Relaxed structures: Y3NiAlS7

In Y3NiAlS7, one S atom in 14 (site 3 of 3) was replaced by P, Cl or As. All runs used one cell of 24 atoms, in which the atoms and the lattice relaxed.

Y3NiAlS7 (P63), spin-polarized, relaxed in r2SCAN (VASP):
{"group": "P6_3", "cell": {"a": 9.563, "c": 6.161}, "sites": [["Al", "2b", "1/3", "2/3", 0.4272], ["Ni", "2a", 0, 0, 0.3324], ["S", "2b", "1/3", "2/3", 0.7888], ["S", "6c", 0.0905, 0.5685, 0.2733], ["S", "6c", 0.1007, 0.2316, 0.596], ["Y", "6c", 0.1554, 0.3771, 0.0009]]}

Y3NiAlS7 (P63), spin-polarized, relaxed in PBEsol (VASP):
{"group": "P6_3", "cell": {"a": 9.392, "c": 6.106}, "sites": [["Al", "2b", "1/3", "2/3", 0.4281], ["Ni", "2a", 0, 0, 0.3316], ["S", "2b", "1/3", "2/3", 0.7924], ["S", "6c", 0.0845, 0.5621, 0.2748], ["S", "6c", 0.1015, 0.2313, 0.5926], ["Y", "6c", 0.1599, 0.3757, 0.0015]]}

P substituting for S (site 3 of 3) in Y3NiAlS7 (P63), 1 in 14, spin-polarized, relaxed in r2SCAN (VASP):
24
Lattice="0.0049 0.0042 6.1929 9.6035 0.0155 0.0077 -4.7883 8.2054 0.0015" pbc="T T T"
Y -0.311 3.046 0.034
Y 2.253 6.383 0.007
Y -1.92 6.908 0.007
S 7.845 0.819 0.578
S 1.62 1.067 0.583
S 4.954 6.328 0.608
S 1.629 4.271 1.712
S -1.852 4.649 1.725
S 0.22 7.472 1.691
S 4.806 2.782 1.768
Ni 0.004 0.058 2.052
Al 0.004 5.474 2.658
Y 6.717 1.322 3.087
Y 2.593 1.834 3.091
Y 5.136 5.145 3.106
P -0.145 1.767 3.684
S 3.24 7.191 3.716
S -3.078 7.434 3.72
S 4.599 0.756 4.794
S 6.677 3.599 4.801
S 3.192 3.966 4.781
S 0.018 5.447 4.887
Ni 4.81 8.206 5.183
Al 4.823 2.771 5.734

P substituting for S (site 3 of 3) in Y3NiAlS7 (P63), 1 in 14, spin-polarized, relaxed in PBEsol (VASP):
24
Lattice="0.0056 0.0037 6.1264 9.4621 0.0118 0.0089 -4.7206 8.0556 0.0003" pbc="T T T"
Y -0.266 2.976 0.04
Y 2.203 6.302 0.012
Y -1.933 6.728 0.009
S 7.727 0.808 0.562
S 1.6 1.033 0.555
S 4.867 6.202 0.585
S 1.652 4.188 1.7
S -1.853 4.5 1.721
S 0.181 7.376 1.676
S 4.726 2.741 1.769
Ni 0.003 0.06 2.02
Al -0.002 5.367 2.633
Y 6.641 1.342 3.051
Y 2.573 1.759 3.06
Y 5.017 5.071 3.085
P -0.129 1.728 3.627
S 3.196 7.083 3.655
S -3.029 7.291 3.658
S 3.093 3.896 4.735
S 4.561 0.698 4.751
S 6.607 3.587 4.764
S 0.022 5.343 4.857
Ni 4.746 8.044 5.12
Al 4.753 2.726 5.675

Cl substituting for S (site 3 of 3) in Y3NiAlS7 (P63), 1 in 14, spin-polarized, relaxed in r2SCAN (VASP):
24
Lattice="0.005 -0.0063 6.1689 9.5642 0.0087 0.008 -4.7746 8.2959 -0.0126" pbc="T T T"
Y -0.325 3.173 0.066
S 7.868 0.839 0.61
S 1.55 1.081 0.602
S 4.944 6.205 0.559
S 1.646 4.359 1.677
S -1.84 4.753 1.699
S 0.227 7.564 1.672
S 4.789 2.781 1.766
Ni 4.8 8.111 1.939
Al 0.021 5.562 2.644
Y 2.58 1.829 3.05
Y 6.64 1.234 3.061
Y 5.118 5.195 3.116
Cl -0.107 2.232 3.66
S 3.243 7.289 3.693
S -3.092 7.532 3.672
S 6.656 3.523 4.749
S 3.144 3.951 4.737
S 4.538 0.749 4.766
S 0.007 5.551 4.875
Ni 4.803 8.122 5.299
Al 4.78 2.767 5.702
Y 2.279 6.463 6.155
Y -1.942 7.016 6.157

Cl substituting for S (site 3 of 3) in Y3NiAlS7 (P63), 1 in 14, spin-polarized, relaxed in PBEsol (VASP):
24
Lattice="0.0025 -0.0107 6.1061 9.366 -0.0075 0.004 -4.6896 8.1931 -0.0165" pbc="T T T"
Y 2.209 6.424 -0.008
Y -1.944 6.904 -0.002
Y -0.277 3.135 0.055
S 4.83 6.081 0.518
S 7.717 0.813 0.571
S 1.506 1.048 0.575
S 1.671 4.308 1.666
S -1.836 4.656 1.68
S 0.193 7.51 1.663
S 4.694 2.728 1.775
Ni 4.682 7.962 1.901
Al 0.019 5.493 2.617
Y 6.557 1.25 3.047
Y 2.519 1.76 3.021
Y 4.95 5.114 3.083
Cl -0.128 2.239 3.583
S 3.176 7.187 3.627
S -3.061 7.431 3.608
S 4.464 0.69 4.719
S 6.53 3.512 4.71
S 2.997 3.876 4.701
S -0.006 5.485 4.845
Ni 4.695 7.981 5.234
Al 4.662 2.716 5.652

As substituting for S (site 3 of 3) in Y3NiAlS7 (P63), 1 in 14, spin-polarized, relaxed in r2SCAN (VASP):
24
Lattice="-0.0025 0.0103 6.2053 9.6461 0.0289 -0.0038 -4.798 8.2025 0.0156" pbc="T T T"
Y -0.319 3.045 0.111
S 7.879 0.812 0.571
S 1.628 1.061 0.584
S 4.986 6.312 0.606
S 1.646 4.291 1.721
S -1.852 4.679 1.749
S 0.225 7.481 1.699
S 4.838 2.802 1.759
Ni 0.011 0.019 2.027
Al 0.018 5.489 2.681
Y 6.708 1.301 3.076
Y 2.641 1.837 3.074
Y 5.169 5.161 3.121
As -0.159 1.876 3.656
S 3.268 7.202 3.725
S -3.106 7.456 3.742
S 4.612 0.761 4.805
S 6.701 3.6 4.807
S 3.214 3.973 4.777
S 0.017 5.44 4.914
Ni 4.83 8.207 5.217
Al 4.843 2.785 5.735
Y 2.273 6.393 6.204
Y -1.926 6.919 6.214

As substituting for S (site 3 of 3) in Y3NiAlS7 (P63), 1 in 14, spin-polarized, relaxed in PBEsol (VASP):
24
Lattice="-0.0011 0.0093 6.1332 9.5025 0.0404 -0.0016 -4.7163 8.0529 0.0132" pbc="T T T"
Y -1.93 6.744 0.011
Y -0.282 2.98 0.126
S 7.766 0.808 0.555
S 1.605 1.04 0.557
S 4.911 6.195 0.576
S 1.672 4.214 1.707
S -1.849 4.552 1.747
S 0.194 7.396 1.683
S 4.771 2.777 1.759
Ni 0.018 0.013 1.993
Al 0.021 5.393 2.657
Y 6.629 1.315 3.04
Y 2.633 1.771 3.036
Y 5.07 5.1 3.099
As -0.14 1.851 3.586
S 3.232 7.091 3.657
S -3.059 7.333 3.676
S 3.129 3.91 4.723
S 4.575 0.704 4.762
S 6.646 3.58 4.764
S 0.024 5.335 4.886
Ni 4.768 8.064 5.149
Al 4.782 2.743 5.67
Y 2.235 6.317 6.134
